Crystal record: Ga5Al2Sb7 (I-4m2)

The starting structure is that of GaSb (F-43m), with 2/7 of the Ga replaced by Al in one ordered arrangement.

r2SCAN: meta-GGA DFT (our DFT code), gave the structure
PBEsol: plane-wave DFT (our DFT code), relaxed for itself
SevenNet-0: machine-learned potential, relaxed for itself

Computing times, on virtual CPUs of a shared AMD EPYC server
Method | k-points | One run
r2SCAN (our DFT code) | 5×5×5 | 2.6 min on 1 CPU
r2SCAN (VASP) | 5×5×5 | not given
PBEsol (our DFT code) | 5×5×5 | 92 s on 1 CPU
r2SCAN+D3(BJ)-ATM (our DFT code) | 5×5×5 | 68 s on 1 CPU
RS-DDH (our DFT code) | 3×3×3 | 79 s on 2 CPUs
HSE06 (our DFT code) | 3×3×3 | 2.3 min on 2 CPUs
RS-DDH (VASP) | 3×3×3 | not given
HSE06 (VASP) | 3×3×3 | not given
SevenNet-0 | n/a | under 1 s on 1 CPU
One run is the wall time to compute the 14-atom cell from scratch, at fixed geometry with those k-points, plus any analysis of its bands, orbitals and charges, which differs between methods. One run of RS-DDH (our DFT code) leaves out the run for its permittivity. One run of RS-DDH (VASP) leaves out the run for its permittivity. Semilocal runs correct the energies, forces and stresses of HSE06 (our DFT code) and HSE06 (VASP) for a coarse k-mesh, and a single run's time leaves them out.

The hardness isn't simulated, but is estimated as 0.151 times the shear modulus, by Teter's empirical rule. In tests on known covalent crystals, that was typically within 20% of the measured hardness, and at times 50% off. It leaves out the hardening of real samples by alloying, dopants and other defects.

The crystal is tetragonal (I-4m2). Its primitive cell in extended XYZ format, in Å:
14
Lattice="-4.3577 0 0 0 4.3577 0 -2.1789 2.1789 -21.4017" pbc="T T T"
Al -2.179 2.179 -9.156
Al -4.358 4.358 -12.246
Ga -4.358 4.358 -6.087
Ga -2.179 2.179 -15.314
Ga -4.358 4.358 -18.357
Ga 0 0 0
Ga -2.179 2.179 -3.044
Sb -4.358 2.179 -7.616
Sb -2.179 4.358 -10.701
Sb -4.358 2.179 -13.786
Sb -2.179 4.358 -16.836
Sb -4.358 2.179 -19.879
Sb -4.358 2.179 -1.522
Sb -2.179 4.358 -4.566

Formation energy (eV/atom): r2SCAN gives −0.235, PBEsol gives −0.111, SevenNet-0 gives −0.153
Bulk modulus (GPa): PBEsol gives 52, SevenNet-0 gives 43
Vickers hardness estimate (GPa): PBEsol gives 4.6, SevenNet-0 gives 2.5
Shear modulus (GPa): PBEsol gives 31, SevenNet-0 gives 17

At 0 K, PBEsol finds no imaginary vibration at the zone centre.